Relaxed structures: GaAl2P2As

Films of GaAl2P2As were cut with (010) or (100) faces. Each has the bulk's composition, and bare surfaces. Indices refer to the conventional cell of the ordered crystal (Imm2). The in-plane lattice was held at the bulk's, and all atoms relaxed.

The (010) surface of GaAl2P2As (Imm2), 11.7 Å film, relaxed in PBEsol (Quantum ESPRESSO):
12
Lattice="3.914 0 0 0 5.5229 0 0 0 22.8822" pbc="T T F"
P 0 4.215 6.339
Al 1.957 3.106 6.948
Ga 0 5.348 8.418
As 1.957 1.278 8.533
P 0 4.059 10.434
Al 1.957 2.705 10.551
Al 0 5.467 12.331
P 1.957 1.298 12.448
As 0 4.039 14.349
Ga 1.957 2.587 14.464
Al 0 0.344 15.935
P 1.957 1.453 16.543

The (100) surface of GaAl2P2As (Imm2), 11.7 Å film, relaxed in PBEsol (Quantum ESPRESSO):
36
Lattice="11.7297 0 0 0 5.5229 0 0 0 22.7876" pbc="T T F"
As 5.865 1.301 6.193
P 1.961 1.322 6.341
P 9.769 1.322 6.341
Ga 0 2.395 6.96
Al 3.883 2.462 6.984
Al 7.847 2.462 6.984
Ga 5.865 0.061 8.335
Al 2.01 0.135 8.379
Al 9.72 0.135 8.379
P 3.914 4.247 8.494
P 7.816 4.247 8.494
As 0 4.259 8.478
P 1.967 1.458 10.377
As 5.865 1.46 10.37
P 9.762 1.458 10.377
Ga 0 2.779 10.451
Al 3.861 2.889 10.458
Al 7.869 2.889 10.458
Ga 5.865 0.018 12.337
Al 2.004 0.127 12.33
Al 9.726 0.127 12.33
As 0 4.221 12.417
P 3.897 4.219 12.41
P 7.832 4.219 12.41
P 1.951 1.485 14.294
As 5.865 1.497 14.31
P 9.779 1.485 14.294
Al 3.855 2.897 14.409
Al 7.875 2.897 14.409
Ga 0 2.823 14.452
Al 1.982 5.223 15.803
Ga 5.865 5.157 15.827
Al 9.748 5.223 15.803
P 3.904 4.084 16.447
P 7.826 4.084 16.447
As 0 4.062 16.594
